Computed properties of SbInSe3 (R3c)

SbInSe3 was modelled from BiInO3 (R3c) by replacing Bi by Sb, then replacing O by Se.

How was it computed?
We optimised the atoms and lattice with plane-wave PBEsol in our DFT code, keeping the symmetry. For comparison we relaxed it with the hybrid HSE06 (VASP) and the machine-learned potential MACE-MPA-0.

Computing times, on virtual CPUs of a shared AMD EPYC server
Method | k-points | One run
PBEsol (our DFT code) | 4×4×4 | 62 s on 1 CPU
r2SCAN (our DFT code) | 4×4×4 | 43 s on 1 CPU
HSE12s (VASP) | 3×3×3 | not given
HSE06 (VASP) | 3×3×3 | not given
MACE-MPA-0 | n/a | under 1 s on 1 CPU
One run is the wall time to compute the 10-atom cell from scratch, at fixed geometry with those k-points, plus any analysis of its bands, orbitals and charges, which differs between methods. Semilocal runs correct the energies, forces and stresses of HSE12s (VASP) and HSE06 (VASP) for a coarse k-mesh, and a single run's time leaves them out.

Spin-orbit coupling is left out of the properties listed below, though the crystal holds Sb. The HSE06 k-mesh is coarse, which can put its gap about 0.05 eV off.

What does the calculation predict?
Property | Method and value
Band gap (eV) | PBEsol gives 0.82, HSE06 gives 1.49
Formation energy (eV/atom) | PBEsol gives −0.319, HSE06 gives −0.385, MACE-MPA-0 gives −0.323
Volume per atom (Å³) | PBEsol gives 27.49, HSE06 gives 28.98, MACE-MPA-0 gives 29.34
Bulk modulus (GPa) | PBEsol gives 43

In PBEsol the gap is indirect; the valence edge is mainly Se p; the conduction edge is mainly Se p and In s.

What is known of its stability?
At 0 K, PBEsol finds no imaginary vibration at the zone centre, though local-orbital vdW-DF in the program SIESTA finds almost no stiffness against one strain.

Where are the atoms?
The crystal is trigonal (R3c). Its primitive cell in extended XYZ format, in Å:
10
Lattice="3.5601 2.0554 6.2616 -3.5601 2.0554 6.2616 0 -4.1109 6.2616" pbc="T T T"
Se -1.164 -1.737 7.372
Se -0.922 1.876 7.372
Se 2.086 -0.139 7.372
Se -2.638 -0.179 10.503
Se 1.474 -2.195 10.503
Se 1.164 2.374 10.503
In 0 0 14.823
In 0 0 5.43
Sb 0 0 18.551
Sb 0 0 9.159